Relaxed structures: Y6BiSe5

One point defect at a time was put into Y6BiSe5: Se vacancy (site 1 of 3); N interstitial; B interstitial. The perfect cell has 36 atoms. Its lattice was held, and the atoms relaxed.

Y6BiSe5 (C2/m), relaxed in PBEsol:
{"group": "C2/m", "cell": {"a": 7.072, "b": 12.278, "c": 7.11, "beta": 109.56}, "sites": [["Bi", "2a", 0, 0, 0], ["Se", "2d", 0, 0.5, 0.5], ["Se", "4g", 0, 0.3316, 0], ["Se", "4h", 0, 0.1597, 0.5], ["Y", "4i", 0.2373, 0.5, 0.2594], ["Y", "8j", 0.2373, 0.3269, 0.7345]]}

A neutral Se vacancy (site 1 of 3) in Y6BiSe5 (C2/m), 36-atom cell, relaxed in r2SCAN:
{"group": "C2/m", "cell": {"a": 13.757, "b": 12.44, "c": 11.731, "beta": 115.52}, "sites": [["Bi", "2c", 0, 0, 0.5], ["Bi", "4i", 0.1686, 0.5, 0.8339], ["Se", "4g", 0, 0.342, 0], ["Se", "4h", 0, 0.333, 0.5], ["Se", "4i", 0.1638, 0.5, 0.3322], ["Se", "8j", 0.166, 0.161, 0.3343], ["Se", "8j", 0.1708, 0.1686, 0.8344], ["Y", "4i", 0.0024, 0, 0.7689], ["Y", "4i", 0.1677, 0.5, 0.0922], ["Y", "4i", 0.1692, 0.5, 0.5765], ["Y", "8j", 0.0046, 0.3227, 0.2473], ["Y", "8j", 0.1538, 0.1719, 0.0784], ["Y", "8j", 0.1753, 0.1736, 0.5863]]}

A neutral Se vacancy (site 1 of 3) in Y6BiSe5 (C2/m), 36-atom cell, relaxed in PBEsol:
{"group": "C2/m", "cell": {"a": 13.597, "b": 12.278, "c": 11.586, "beta": 115.54}, "sites": [["Bi", "2c", 0, 0, 0.5], ["Bi", "4i", 0.1689, 0.5, 0.834], ["Se", "4g", 0, 0.3411, 0], ["Se", "4h", 0, 0.3325, 0.5], ["Se", "4i", 0.1653, 0.5, 0.3329], ["Se", "8j", 0.1651, 0.1595, 0.3327], ["Se", "8j", 0.1686, 0.1682, 0.834], ["Y", "4i", 0.0039, 0, 0.7664], ["Y", "4i", 0.1669, 0.5, 0.574], ["Y", "4i", 0.1678, 0.5, 0.0934], ["Y", "8j", 0.0063, 0.3248, 0.25], ["Y", "8j", 0.1585, 0.1757, 0.0802], ["Y", "8j", 0.1761, 0.1746, 0.5868]]}

A neutral N interstitial in Y6BiSe5 (C2/m), 36-atom cell, relaxed in r2SCAN:
37
Lattice="-1.178 -6.2198 -6.7769 -1.178 6.2198 -6.7769 9.5637 0 -6.7928" pbc="T T T"
Se 6.061 1.944 -17.022
Y 7.288 -0.068 -15.361
Y 7.021 4.007 -15.296
Bi 4.8 -0.114 -13.62
Se 1.267 2.018 -13.613
Se 4.791 4.081 -13.431
Se 1.185 -2.118 -13.278
Y -1.076 2.006 -11.851
Y 6.163 2.08 -11.898
Y 6.052 6.135 -11.904
Y 2.47 -4.123 -11.827
Y 6.062 -2.176 -11.77
Y 2.346 -0.014 -11.811
Y 2.463 4.002 -11.587
Se 3.823 -5.978 -10.253
Se 3.871 1.717 -10.259
Se 3.605 -2.079 -10.183
Se 7.22 -0.049 -10.217
Se 0.064 -0.034 -10.143
Se 7.12 4.135 -10.147
N 2.456 4.066 -9.397
Y 1.364 2.293 -8.679
Y 4.524 4.019 -8.663
Y 1.471 5.897 -8.675
Y 8.372 2.08 -8.631
Y 4.887 -4.021 -8.504
Y 1.168 -2.185 -8.548
Y 4.989 -0.172 -8.497
Se -1.099 2.06 -6.901
Bi -1.061 6.131 -6.9
Se -1.175 -2.148 -6.789
Bi 2.445 -0.052 -6.805
Se 6.017 2.052 -6.83
Y -0.089 0.043 -5.118
Y -0.023 4.011 -4.938
Se 0.876 -2.059 -3.494
Se 1.279 1.92 -3.382

A neutral N interstitial in Y6BiSe5 (C2/m), 36-atom cell, relaxed in PBEsol:
37
Lattice="-1.1646 -6.1391 -6.6983 -1.1646 6.1391 -6.6983 9.444 0 -6.712" pbc="T T T"
Se 5.969 1.914 -16.809
Y 7.21 -0.058 -15.169
Y 6.947 3.946 -15.128
Bi 4.738 -0.111 -13.461
Se 1.243 1.995 -13.439
Se 4.732 4.024 -13.295
Se 1.161 -2.103 -13.15
Y 6.084 2.055 -11.752
Y 5.968 6.072 -11.776
Y 2.443 -4.057 -11.671
Y 2.302 -0.039 -11.682
Y -1.086 1.997 -11.706
Y 5.994 -2.163 -11.647
Y 2.441 3.958 -11.469
Se 3.798 1.697 -10.156
Se 3.772 -5.933 -10.143
Se 3.577 -2.034 -10.06
Se 7.123 -0.055 -10.091
Se 0.065 -0.021 -10.023
Se 7.034 4.095 -10.028
N 2.43 4.01 -9.291
Y 1.334 2.252 -8.566
Y 4.486 3.953 -8.555
Y 1.465 5.847 -8.568
Y 1.157 -2.169 -8.462
Y 8.254 2.056 -8.512
Y 4.793 -3.984 -8.415
Y 4.922 -0.137 -8.391
Se -1.078 2.043 -6.807
Bi -1.038 6.046 -6.821
Se -1.157 -2.122 -6.716
Bi 2.407 -0.05 -6.722
Se 5.935 2.035 -6.747
Y -0.103 0.025 -5.059
Y -0.003 3.961 -4.866
Se 0.893 -2.025 -3.447
Se 1.247 1.878 -3.339

A neutral B interstitial in Y6BiSe5 (C2/m), 36-atom cell, relaxed in r2SCAN:
37
Lattice="-1.178 -6.2198 -6.7769 -1.178 6.2198 -6.7769 9.5637 0 -6.7928" pbc="T T T"
Bi 7.199 0 -20.329
Se 5.984 -2.01 -16.958
Se 5.984 2.01 -16.958
Y 7.27 0 -15.223
Bi 4.608 0 -13.643
B 6.769 0 -12.834
Y 2.392 -4.085 -11.782
Y -1.105 -2.14 -11.788
Y 6.045 -2.084 -11.817
Y 2.229 0 -11.764
Y -1.105 2.14 -11.788
Y 6.045 2.084 -11.817
Y 2.392 4.085 -11.782
Se 3.588 -1.988 -10.232
Se 3.588 1.988 -10.232
Se -0.04 0 -10.137
Se 7.058 0 -9.923
Y 4.656 -4.033 -8.63
Y 1.184 -2.186 -8.629
Y 8.289 -2.105 -8.583
Y 8.289 2.105 -8.583
Y 1.184 2.186 -8.629
Y 4.656 4.033 -8.63
Y 4.716 0 -8.469
Se -1.085 -2.315 -6.916
Se -1.085 2.315 -6.916
Se 2.386 -4.147 -6.798
Se 5.928 -2.093 -6.783
Se 5.928 2.093 -6.783
Se 2.386 4.147 -6.798
Bi 2.214 0 -6.733
Y -0.558 0 -5.234
Y 7.036 0 -5.052
Se 1.106 -1.934 -3.453
Se 1.106 1.934 -3.453
Se 4.754 0 -3.435
Y 2.483 0 -1.787

A neutral B interstitial in Y6BiSe5 (C2/m), 36-atom cell, relaxed in PBEsol:
37
Lattice="-1.1646 -6.1391 -6.6983 -1.1646 6.1391 -6.6983 9.444 0 -6.712" pbc="T T T"
Se 5.91 -1.955 -16.756
Se 5.91 1.955 -16.756
Y 7.205 0 -15.052
Bi 4.569 0 -13.476
B 6.708 0 -12.651
Y 2.375 -4.034 -11.653
Y 5.969 -2.096 -11.658
Y 5.969 2.096 -11.658
Y 2.375 4.034 -11.653
Y -1.101 -2.124 -11.65
Y 2.184 0 -11.649
Y -1.101 2.124 -11.65
Se 3.525 -1.953 -10.115
Se 3.525 1.953 -10.115
Se -0.036 0 -10.03
Se 6.965 0 -9.853
Y 4.605 -3.965 -8.529
Y 1.143 -2.164 -8.523
Y 8.164 -2.084 -8.494
Y 8.164 2.084 -8.494
Y 1.143 2.164 -8.523
Y 4.605 3.965 -8.529
Y 4.68 0 -8.377
Se -1.103 -2.266 -6.822
Se -1.103 2.266 -6.822
Se 2.355 -4.081 -6.719
Se 5.855 -2.069 -6.708
Bi 2.192 0 -6.665
Bi 9.428 0 -6.702
Se 5.855 2.069 -6.708
Se 2.355 4.081 -6.719
Y -0.496 0 -5.144
Y 6.931 0 -5.003
Se 1.1 -1.895 -3.413
Se 4.694 0 -3.381
Se 1.1 1.895 -3.413
Y 2.459 0 -1.748
